Relaxed structures: FeNiSi2

Films of FeNiSi2 with (100) faces were cut to different thicknesses. Each has the bulk's composition, and bare surfaces. The in-plane lattice was held at the bulk's, and all atoms relaxed.

The (100) surface of FeNiSi2 (P21), 4.5 Å film, relaxed in PBE (GPAW) (doubtful):
8
Lattice="4.4871 0 0 0 4.4718 0 0 0 16.1912" pbc="T T F"
Si 3.801 1.72 6.712
Ni 2.908 3.988 6.752
Si 0.686 4.006 7.205
Fe 1.58 1.76 7.393
Fe 3.823 2.757 8.798
Si 2.93 0.511 8.986
Ni 0.664 0.529 9.439
Si 1.557 2.798 9.479

The (100) surface of FeNiSi2 (P21), 8.9 Å film, relaxed in PBE (GPAW) (doubtful):
16
Lattice="4.4871 0 0 0 4.4718 0 0 0 20.6449" pbc="T T F"
Si 3.795 1.73 6.672
Ni 2.919 3.965 6.682
Si 0.701 4 7.245
Fe 1.565 1.729 7.434
Si 2.947 0.475 8.804
Fe 3.835 2.762 8.795
Si 1.549 2.669 9.596
Ni 0.638 0.478 9.654
Si 3.793 1.894 11.049
Ni 2.882 4.085 10.991
Si 0.704 4.088 11.841
Fe 1.591 1.802 11.85
Fe 3.808 2.835 13.211
Si 2.945 0.563 13.4
Ni 0.675 0.598 13.963
Si 1.551 2.833 13.973

The (100) surface of FeNiSi2 (P21), 13.4 Å film, relaxed in PBE (GPAW) (doubtful):
24
Lattice="4.4871 0 0 0 4.4718 0 0 0 25.0987" pbc="T T F"
Si 3.788 1.728 6.649
Ni 2.918 3.961 6.665
Si 0.7 3.999 7.234
Fe 1.56 1.723 7.432
Si 2.951 0.472 8.785
Fe 3.832 2.758 8.78
Si 1.543 2.662 9.589
Ni 0.637 0.477 9.666
Si 3.795 1.907 11.022
Ni 2.886 4.074 10.962
Fe 1.589 1.777 11.883
Si 0.723 4.078 11.863
Si 2.966 0.532 13.236
Fe 3.833 2.833 13.216
Ni 0.643 0.536 14.137
Si 1.552 2.703 14.076
Ni 2.881 4.132 15.432
Si 3.787 1.947 15.51
Fe 1.588 1.852 16.319
Si 0.708 4.138 16.314
Fe 3.803 2.886 17.666
Si 2.944 0.61 17.865
Ni 0.674 0.648 18.433
Si 1.545 2.882 18.45
